Y3Ir2Cu (P4/mmm)

This crystal was modelled from Y3Ir2Au (P4/mmm) by replacing Au by Cu.

r2SCAN: meta-GGA DFT, gave the structure
HSE06: hybrid DFT, relaxed for itself

Computing times, on virtual CPUs of a shared AMD EPYC server
Method | k-points | One run
r2SCAN | 11×11×4 | 43 s on 1 CPU
r2SCAN+D3(BJ)-ATM | 11×11×4 | 33 s on 1 CPU
HSE06 | 9×9×3 | 66 s on 4 CPUs
One run is the wall time to compute the 6-atom cell from scratch, at fixed geometry with those k-points, plus any analysis of its bands, orbitals and charges, which differs between methods.

The plasma energy is the unscreened one, from the bands' slopes on the Fermi surface, which was sampled on a fine grid of its own, and not on the k-mesh. It is not the plasmon's energy, which is shifted by transitions between bands. Among metals that have been measured, Drude fits to optical data mostly come within 10% of such values for simple and noble metals. They are up to about 40% lower for transition metals and their compounds, and lower still for strongly correlated ones. The mean over directions is a root mean square. Spin-orbit coupling can matter with Ir: in tests on metals with 5d elements, it lowered the plasma energy by 5% typically and 17% at most. The resistivity is only the part that phonons cause in a perfect, ordered crystal, by the Boltzmann equation with harmonic phonons and no thermal expansion. In tests, half of 74 compounds measured 1.1 to 2 times r2SCAN's value, or 1.2 to 2.1 times PBEsol's, in part from their defects. A quarter measured more, carbides often several times as much, and a few about a third less than was computed. Spin-orbit coupling is left out, and can matter with Ir: in tests with Ta, W, Re, Ir and Pt, leaving it out put the resistivity 4 to 36% low. The mean over directions is the inverse of the mean conductivity, and is near a polycrystal's value. HSE06 tends to make a metal's bands too wide and its moments too large, so a GGA is often nearer to measurement.

The crystal is tetragonal (P4/mmm). Its primitive cell in extended XYZ format, in Å:
6
Lattice="3.3972 0 0 0 3.3972 0 0 0 10.5375" pbc="T T T"
Y 0 0 0
Y 0 0 3.448
Y 0 0 7.089
Ir 1.699 1.699 1.756
Ir 1.699 1.699 8.782
Cu 1.699 1.699 5.269

Method | Formation energy (eV/atom) | Volume per atom (Å³) | Resistivity from phonons at 300 K (mean over directions), in μΩ cm | Drude plasma energy (mean over directions), in eV
r2SCAN | −0.686 | 20.27 | 14.6 | 4.56
HSE06 | −0.731 | 20.34 | n/a | n/a

It has no band gap in r2SCAN. It has none in HSE06 either.

At 0 K, r2SCAN finds no imaginary vibration in a supercell of 192 atoms.